Crystal record: Li4AgInPb2 (R-3m)

Li4AgInPb2 was derived from Li4AgInGe2 (R-3m; itself made from Li2CdPb by substitution) by replacing Ge by Pb.

Structure relaxed by PBEsol in the program VASP. Relaxed separately: the machine-learned potential PET-OMat-S.

Computing times, on virtual CPUs of a shared server
Method | k-points | One run
PBEsol (VASP) | 10×10×10 | 5 min on 2 CPUs
TPSS (VASP) | 10×10×10 | 8.6 min on 2 CPUs
PET-OMat-S | n/a | under 1 s on 1 CPU
One run is the wall time to compute the 8-atom cell from scratch, at fixed geometry with those k-points, plus any analysis of its bands, orbitals and charges, which differs between methods.

The density of states is a broadened average over interpolated bands, and can be 20% or more from the value at the Fermi level itself.

The crystal is trigonal (R-3m). Its primitive cell in fractional coordinates:
a, b, c = 4.726, 4.726, 8.196 Å; α, β, γ = 90°, 106.76°, 120°
Li 0.2522 0.1261 0.3782
Li 0.7542 0.3771 0.1313
Li 0.2458 0.6229 0.8687
Li 0.7478 0.8739 0.6218
Pb 0.506 0.753 0.259
Pb 0.494 0.247 0.741
Ag 0 0.5 0.5
In 0 0 0

At 0 K, PET-OMat-S finds a vibration that is very soft or unstable.

Property | PBEsol | PET-OMat-S
Formation energy (eV/atom) | −0.276 | −0.269
Volume per atom (Å³) | 18.69 | 19.72
Bulk modulus (GPa) | n/a | 34
Density of states at E_F (states/eV per atom) | 0.32 | n/a

It has no band gap in PBEsol.